Zr3TiCo4Sb4 (P-43m)

Zr3TiCo4Sb4 was derived from TiCoSb (F-43m) by replacing 75% of the Ti by Zr in an ordered pattern.

Method
Structure relaxed by r2SCAN in our DFT code. Relaxed separately: PBEsol (our DFT code) and the machine-learned potential PET-OMat-S.

Computing times, on virtual CPUs of a shared Intel Xeon (Granite Rapids) server
Method | k-points | One run
r2SCAN (our DFT code) | 4×4×4 | 80 s on 1 CPU
r2SCAN (VASP) | 4×4×4 | not given
PBEsol (our DFT code) | 4×4×4 | 46 s on 1 CPU
LAK (VASP) | 4×4×4 | not given
PET-OMat-S | n/a | under 1 s on 1 CPU
One run is the wall time to compute the 12-atom cell from scratch, at fixed geometry with those k-points, plus any analysis of its bands, orbitals and charges, which differs between methods.

The properties listed below are for a state with no moment on Co.

Properties
Band gap (eV): r2SCAN gives 1.13, PBEsol gives 1.01
Formation energy (eV/atom): r2SCAN gives −0.739, PBEsol gives −0.782, PET-OMat-S gives −0.723
Volume per atom (Å³): r2SCAN gives 18.16, PBEsol gives 17.79, PET-OMat-S gives 18.48
Bulk modulus (GPa): PBEsol gives 151, PET-OMat-S gives 133
Harmonic-mean electron mass (m_e): r2SCAN gives 1.732, PBEsol gives 1.771

In r2SCAN the gap is indirect; the valence edge is mainly Co d. The hybrid HSE03 in the program VASP has no result, as it failed a test of convergence.

Stability
At 0 K, PBEsol finds no imaginary vibration at the zone centre. Its r2SCAN energy of mixing from TiCoSb and ZrCoSb in the F-43m structure is +13 meV/atom.

Structure
The crystal is cubic (P-43m). Its primitive cell in POSCAR format:
Zr3TiCo4Sb4
1.0
-4.2551 0 4.2551
0 -6.0176 0
4.2551 0 4.2551
Ti Zr Co Sb
1 3 4 4
Direct
0 0 0
0 0.5 0.5
0.5 0 0.5
0.5 0.5 0
0.7541 0.2459 0.7541
0.7541 0.7541 0.2459
0.2459 0.2459 0.2459
0.2459 0.7541 0.7541
0.5 0.5 0.5
0.5 0 0
0 0.5 0
0 0 0.5